Relaxed structures: Ga2Al3Sb4As

Films of Ga2Al3Sb4As with (11-20) faces were cut to different thicknesses. Each has the bulk's composition, and bare surfaces. Indices refer to the conventional cell of the ordered crystal (R3m). The in-plane lattice was held at the bulk's, and all atoms relaxed.

The (11-20) surface of Ga2Al3Sb4As (R3m), 4.3 Å film, relaxed in PBE (VASP):
20
Lattice="17.8491 -0.0002 0 -1.0528 7.4345 0 0 0 15.168" pbc="T T F"
Sb 12.415 5.726 6.145
Sb 16.648 1.33 6.163
Sb 9.243 2.664 6.169
Sb 1.981 4.366 6.153
As 5.074 7.237 6.503
Al 14.342 0.556 7.309
Al 6.918 1.989 7.328
Ga -0.342 3.619 7.269
Ga 10.094 4.964 7.252
Al 2.883 6.577 7.379
Al 3.409 2.859 7.789
Al 6.392 5.707 7.84
Ga 10.62 1.247 7.916
Al 13.816 4.273 7.859
Ga -0.869 7.336 7.899
As 5.6 3.52 8.665
Sb 2.508 0.649 9.015
Sb 12.941 2.009 9.023
Sb 16.122 5.048 9.005
Sb 8.716 6.381 8.999

The (11-20) surface of Ga2Al3Sb4As (R3m), 6.5 Å film, relaxed in PBE (VASP):
30
Lattice="17.8491 -0.0002 0 -1.0528 7.4345 0 0 0 17.336" pbc="T T F"
Sb 16.845 1.096 6.193
Sb 9.34 2.517 6.193
Sb 2.266 4.08 6.206
Sb 12.601 5.525 6.182
As 5.26 7.096 6.464
Al 14.318 0.573 6.926
Ga -0.279 3.577 6.892
Ga 10.072 4.996 6.881
Al 2.934 6.546 6.99
Al 6.856 2.006 7.066
Ga 17.651 0.257 8.668
Sb 2.513 0.59 8.668
Ga 10.176 1.685 8.668
Sb 12.897 2.049 8.668
Al 3.131 3.24 8.668
As 5.644 3.518 8.668
Al 13.42 4.73 8.668
Sb 16.139 5.015 8.668
Al 5.991 6.108 8.668
Sb 8.687 6.44 8.668
Al 6.856 2.006 10.27
Al 2.934 6.546 10.346
Al 14.318 0.573 10.41
Ga -0.279 3.577 10.444
Ga 10.072 4.996 10.455
As 5.26 7.096 10.872
Sb 16.845 1.096 11.143
Sb 9.34 2.517 11.143
Sb 2.266 4.08 11.13
Sb 12.601 5.525 11.154

The (11-20) surface of Ga2Al3Sb4As (R3m), 8.7 Å film, relaxed in PBE (VASP):
40
Lattice="17.8491 -0.0002 0 -1.0528 7.4345 0 0 0 19.504" pbc="T T F"
Sb 16.887 1.083 6.137
Sb 2.257 4.106 6.126
Sb 12.562 5.528 6.101
Sb 9.325 2.517 6.153
As 5.27 7.099 6.555
Al 14.407 0.492 6.996
Ga -0.229 3.522 6.963
Ga 10.091 4.941 6.974
Al 2.965 6.49 7.114
Al 6.924 1.976 7.234
Ga 17.754 0.156 8.531
Ga 10.332 1.579 8.488
Al 3.169 3.166 8.501
Al 13.491 4.616 8.476
Sb 13.003 1.965 8.723
As 5.656 3.476 8.748
Sb 16.178 4.953 8.703
Al 6.055 6.032 8.661
Sb 2.575 0.544 8.766
Sb 8.743 6.384 8.762
Sb 9.269 2.666 10.742
Sb 2.048 4.262 10.738
Sb 16.704 1.235 10.801
Al 6.581 2.315 10.843
Sb 12.477 5.682 10.781
As 5.129 7.193 10.756
Al 14.018 0.899 11.028
Ga 17.228 3.873 10.973
Ga 9.806 5.296 11.016
Al 2.642 6.883 11.003
Al 6.398 5.693 12.27
Al 3.492 2.773 12.39
Ga 10.618 1.223 12.53
Al 13.881 4.21 12.508
Ga -0.756 7.24 12.541
As 5.796 3.382 12.949
Sb 2.783 0.389 13.378
Sb 13.088 1.811 13.403
Sb 16.361 4.8 13.367
Sb 8.799 6.234 13.351
